Relaxed structures: CsRbSCl6

In CsRbSCl6, one S atom in 4 was replaced by V, Ga or Se. All runs used one cell of 36 atoms, in which the atoms and the lattice relaxed.

CsRbSCl6 (F-43m), relaxed in PBEsol (VASP):
{"group": "F-43m", "cell": {"a": 10.01}, "sites": [["Cl", "24f", 0, 0, 0.2314], ["Cs", "4d", 0.25, 0.25, 0.75], ["Rb", "4c", 0.25, 0.25, 0.25], ["S", "4a", 0, 0, 0]]}

V substituting for S in CsRbSCl6 (F-43m), 1 in 4, spin-polarized, relaxed in PBEsol (VASP):
{"group": "P-43m", "cell": {"a": 10.005}, "sites": [["Cl", "6f", 0, 0, 0.2302], ["Cl", "6g", 0.2316, 0.5, 0.5], ["Cl", "12h", 0, 0.2686, 0.5], ["Cs", "4e", 0.2495, 0.2495, 0.7505], ["Rb", "4e", 0.2505, 0.2505, 0.2505], ["S", "3c", 0, 0.5, 0.5], ["V", "1a", 0, 0, 0]]}

Ga substituting for S in CsRbSCl6 (F-43m), 1 in 4, spin-polarized, relaxed in PBEsol (VASP):
{"group": "P-43m", "cell": {"a": 9.995}, "sites": [["Cl", "6f", 0, 0, 0.2378], ["Cl", "6g", 0.2297, 0.5, 0.5], ["Cl", "12h", 0, 0.2705, 0.5], ["Cs", "4e", 0.246, 0.246, 0.754], ["Ga", "1a", 0, 0, 0], ["Rb", "4e", 0.241, 0.241, 0.241], ["S", "3c", 0, 0.5, 0.5]]}

Se substituting for S in CsRbSCl6 (F-43m), 1 in 4, relaxed in PBEsol (VASP):
{"group": "P-43m", "cell": {"a": 10.037}, "sites": [["Cl", "6f", 0, 0, 0.2398], ["Cl", "6g", 0.2309, 0.5, 0.5], ["Cl", "12h", 0, 0.2693, 0.5], ["Cs", "4e", 0.2506, 0.2506, 0.7494], ["Rb", "4e", 0.2511, 0.2511, 0.2511], ["S", "3c", 0, 0.5, 0.5], ["Se", "1a", 0, 0, 0]]}
